Relaxed structures: Hf2N2O

In Hf2N2O, every Hf atom was replaced by Ti or Zr. Each began in the structure of Hf2N2O, and the atoms and the lattice relaxed within its symmetry.

Hf2N2O (C2/m), relaxed in HSE06 (our DFT code):
{"group": "C2/m", "cell": {"a": 10.464, "b": 4.241, "c": 6.772, "beta": 115.7}, "sites": [["Hf", "4i", 0.0221, 0, 0.2803], ["Hf", "4i", 0.1732, 0.5, 0.0918], ["N", "4i", 0.0295, 0.5, 0.2271], ["N", "4i", 0.1587, 0, 0.048], ["O", "4i", 0.1379, 0, 0.618]]}

Hf2N2O (C2/m), relaxed in PBEsol (our DFT code):
{"group": "C2/m", "cell": {"a": 10.327, "b": 4.252, "c": 6.671, "beta": 115.0}, "sites": [["Hf", "4i", 0.0237, 0, 0.279], ["Hf", "4i", 0.173, 0.5, 0.0903], ["N", "4i", 0.027, 0.5, 0.228], ["N", "4i", 0.1588, 0, 0.0534], ["O", "4i", 0.1394, 0, 0.6169]]}

Hf2N2O (C2/m), relaxed in r2SCAN (our DFT code):
{"group": "C2/m", "cell": {"a": 10.434, "b": 4.249, "c": 6.737, "beta": 115.42}, "sites": [["Hf", "4i", 0.0227, 0, 0.2799], ["Hf", "4i", 0.1733, 0.5, 0.0922], ["N", "4i", 0.0288, 0.5, 0.2279], ["N", "4i", 0.1587, 0, 0.0504], ["O", "4i", 0.1384, 0, 0.6175]]}

Hf2N2O (C2/m), relaxed in BEEF-vdW (VASP):
{"group": "C2/m", "cell": {"a": 10.479, "b": 4.262, "c": 6.766, "beta": 115.36}, "sites": [["Hf", "4i", 0.0217, 0, 0.2791], ["Hf", "4i", 0.1729, 0.5, 0.0924], ["N", "4i", 0.0283, 0.5, 0.2278], ["N", "4i", 0.1587, 0, 0.0505], ["O", "4i", 0.1388, 0, 0.6169]]}

Hf2N2O (C2/m), relaxed in r2SCAN+D3(BJ) (our DFT code):
{"group": "C2/m", "cell": {"a": 10.379, "b": 4.25, "c": 6.696, "beta": 115.22}, "sites": [["Hf", "4i", 0.0237, 0, 0.2799], ["Hf", "4i", 0.1733, 0.5, 0.0916], ["N", "4i", 0.0282, 0.5, 0.2286], ["N", "4i", 0.1588, 0, 0.0524], ["O", "4i", 0.1389, 0, 0.6173]]}

Hf2N2O (C2/m), relaxed in PBEsol0 (our DFT code):
{"group": "C2/m", "cell": {"a": 10.347, "b": 4.231, "c": 6.691, "beta": 115.43}, "sites": [["Hf", "4i", 0.0236, 0, 0.2803], ["Hf", "4i", 0.1732, 0.5, 0.0907], ["N", "4i", 0.0285, 0.5, 0.2274], ["N", "4i", 0.1587, 0, 0.0506], ["O", "4i", 0.1383, 0, 0.6181]]}

Ti2N2O (C2/m), relaxed in HSE06 (our DFT code):
{"group": "C2/m", "cell": {"a": 9.61, "b": 3.983, "c": 6.153, "beta": 113.69}, "sites": [["N", "4i", 0.0227, 0.5, 0.2286], ["N", "4i", 0.1597, 0, 0.0614], ["O", "4i", 0.142, 0, 0.6106], ["Ti", "4i", 0.0187, 0, 0.2766], ["Ti", "4i", 0.1698, 0.5, 0.0926]]}

Ti2N2O (C2/m), relaxed in PBEsol (our DFT code):
{"group": "C2/m", "cell": {"a": 9.519, "b": 3.998, "c": 6.109, "beta": 113.17}, "sites": [["N", "4i", 0.0203, 0.5, 0.2298], ["N", "4i", 0.161, 0, 0.0652], ["O", "4i", 0.1439, 0, 0.6086], ["Ti", "4i", 0.021, 0, 0.277], ["Ti", "4i", 0.1701, 0.5, 0.0902]]}

Ti2N2O (C2/m), relaxed in r2SCAN (our DFT code):
{"group": "C2/m", "cell": {"a": 9.627, "b": 4.005, "c": 6.157, "beta": 113.51}, "sites": [["N", "4i", 0.0221, 0.5, 0.2296], ["N", "4i", 0.1601, 0, 0.0632], ["O", "4i", 0.1428, 0, 0.6097], ["Ti", "4i", 0.0199, 0, 0.2768], ["Ti", "4i", 0.1704, 0.5, 0.0933]]}

Ti2N2O (C2/m), relaxed in BEEF-vdW (VASP):
{"group": "C2/m", "cell": {"a": 9.7, "b": 4.035, "c": 6.202, "beta": 113.37}, "sites": [["N", "4i", 0.0215, 0.5, 0.2291], ["N", "4i", 0.1599, 0, 0.0639], ["O", "4i", 0.1432, 0, 0.6091], ["Ti", "4i", 0.0197, 0, 0.2761], ["Ti", "4i", 0.1696, 0.5, 0.0929]]}

Ti2N2O (C2/m), relaxed in r2SCAN+D3(BJ) (our DFT code):
{"group": "C2/m", "cell": {"a": 9.566, "b": 4.001, "c": 6.119, "beta": 113.32}, "sites": [["N", "4i", 0.0215, 0.5, 0.2303], ["N", "4i", 0.1606, 0, 0.0649], ["O", "4i", 0.1435, 0, 0.6092], ["Ti", "4i", 0.021, 0, 0.2772], ["Ti", "4i", 0.1704, 0.5, 0.0927]]}

Zr2N2O (C2/m), relaxed in HSE06 (our DFT code):
{"group": "C2/m", "cell": {"a": 11.343, "b": 3.924, "c": 7.716, "beta": 121.86}, "sites": [["N", "4i", 0.0514, 0.5, 0.229], ["N", "4i", 0.1607, 0, 0.997], ["O", "4i", 0.1335, 0, 0.623], ["Zr", "4i", 0.0159, 0, 0.2999], ["Zr", "4i", 0.1761, 0.5, 0.0942]]}

Zr2N2O (C2/m), relaxed in PBEsol (our DFT code):
{"group": "C2/m", "cell": {"a": 11.173, "b": 3.978, "c": 7.586, "beta": 121.05}, "sites": [["N", "4i", 0.0464, 0.5, 0.2262], ["N", "4i", 0.1617, 0, 0.0028], ["O", "4i", 0.135, 0, 0.6218], ["Zr", "4i", 0.0154, 0, 0.2971], ["Zr", "4i", 0.1746, 0.5, 0.0916]]}

Zr2N2O (C2/m), relaxed in r2SCAN (our DFT code):
{"group": "C2/m", "cell": {"a": 11.419, "b": 3.922, "c": 7.765, "beta": 122.0}, "sites": [["N", "4i", 0.0538, 0.5, 0.2311], ["N", "4i", 0.1602, 0, 0.9961], ["O", "4i", 0.1331, 0, 0.6233], ["Zr", "4i", 0.017, 0, 0.3007], ["Zr", "4i", 0.1771, 0.5, 0.0962]]}

Zr2N2O (C2/m), relaxed in BEEF-vdW (VASP):
{"group": "C2/m", "cell": {"a": 11.661, "b": 3.863, "c": 7.906, "beta": 122.29}, "sites": [["N", "4i", 0.0612, 0.5, 0.237], ["N", "4i", 0.1583, 0, 0.9916], ["O", "4i", 0.1316, 0, 0.6234], ["Zr", "4i", 0.0173, 0, 0.3014], ["Zr", "4i", 0.1805, 0.5, 0.1029]]}

Zr2N2O (C2/m), relaxed in r2SCAN+D3(BJ) (our DFT code):
{"group": "C2/m", "cell": {"a": 11.341, "b": 3.931, "c": 7.713, "beta": 121.82}, "sites": [["N", "4i", 0.0529, 0.5, 0.231], ["N", "4i", 0.1602, 0, 0.9977], ["O", "4i", 0.1335, 0, 0.6231], ["Zr", "4i", 0.0174, 0, 0.3005], ["Zr", "4i", 0.1767, 0.5, 0.0954]]}

Zr2N2O (C2/m), relaxed in PBEsol0 (our DFT code):
{"group": "C2/m", "cell": {"a": 11.189, "b": 3.94, "c": 7.606, "beta": 121.49}, "sites": [["N", "4i", 0.0489, 0.5, 0.2276], ["N", "4i", 0.1611, 0, 0.9999], ["O", "4i", 0.134, 0, 0.6228], ["Zr", "4i", 0.0164, 0, 0.2989], ["Zr", "4i", 0.1755, 0.5, 0.0926]]}

Ti2N2O (C2/m), held on the lattice of Hf2N2O, relaxed in HSE06 (our DFT code):
{"group": "C2/m", "cell": {"a": 10.463, "b": 4.241, "c": 6.771, "beta": 115.7}, "sites": [["N", "4i", 0.0143, 0.5, 0.2048], ["N", "4i", 0.1624, 0, 0.0212], ["O", "4i", 0.1346, 0, 0.6065], ["Ti", "4i", 0.0132, 0, 0.7251], ["Ti", "4i", 0.1544, 0.5, 0.0592]]}

Ti2N2O (C2/m), held on the lattice of Hf2N2O, relaxed in PBEsol (our DFT code):
{"group": "C2/m", "cell": {"a": 10.327, "b": 4.252, "c": 6.672, "beta": 115.0}, "sites": [["N", "4i", 0.0154, 0.5, 0.2086], ["N", "4i", 0.1617, 0, 0.0278], ["O", "4i", 0.1356, 0, 0.6062], ["Ti", "4i", 0.0089, 0, 0.7254], ["Ti", "4i", 0.1563, 0.5, 0.0615]]}

Ti2N2O (C2/m), held on the lattice of Hf2N2O, relaxed in r2SCAN (our DFT code):
{"group": "C2/m", "cell": {"a": 10.435, "b": 4.248, "c": 6.739, "beta": 115.44}, "sites": [["N", "4i", 0.0154, 0.5, 0.2074], ["N", "4i", 0.1618, 0, 0.0253], ["O", "4i", 0.1355, 0, 0.607], ["Ti", "4i", 0.0106, 0, 0.725], ["Ti", "4i", 0.1557, 0.5, 0.0625]]}

Ti2N2O (C2/m), held on the lattice of Hf2N2O, relaxed in BEEF-vdW (VASP):
{"group": "C2/m", "cell": {"a": 10.481, "b": 4.261, "c": 6.769, "beta": 115.38}, "sites": [["N", "4i", 0.0153, 0.5, 0.2079], ["N", "4i", 0.1616, 0, 0.0268], ["O", "4i", 0.1366, 0, 0.6072], ["Ti", "4i", 0.0117, 0, 0.7263], ["Ti", "4i", 0.1552, 0.5, 0.0632]]}

Ti2N2O (C2/m), held on the lattice of Hf2N2O, relaxed in r2SCAN+D3(BJ) (our DFT code):
{"group": "C2/m", "cell": {"a": 10.379, "b": 4.25, "c": 6.696, "beta": 115.23}, "sites": [["N", "4i", 0.0155, 0.5, 0.2084], ["N", "4i", 0.1613, 0, 0.0275], ["O", "4i", 0.136, 0, 0.6074], ["Ti", "4i", 0.0096, 0, 0.7257], ["Ti", "4i", 0.1561, 0.5, 0.0642]]}
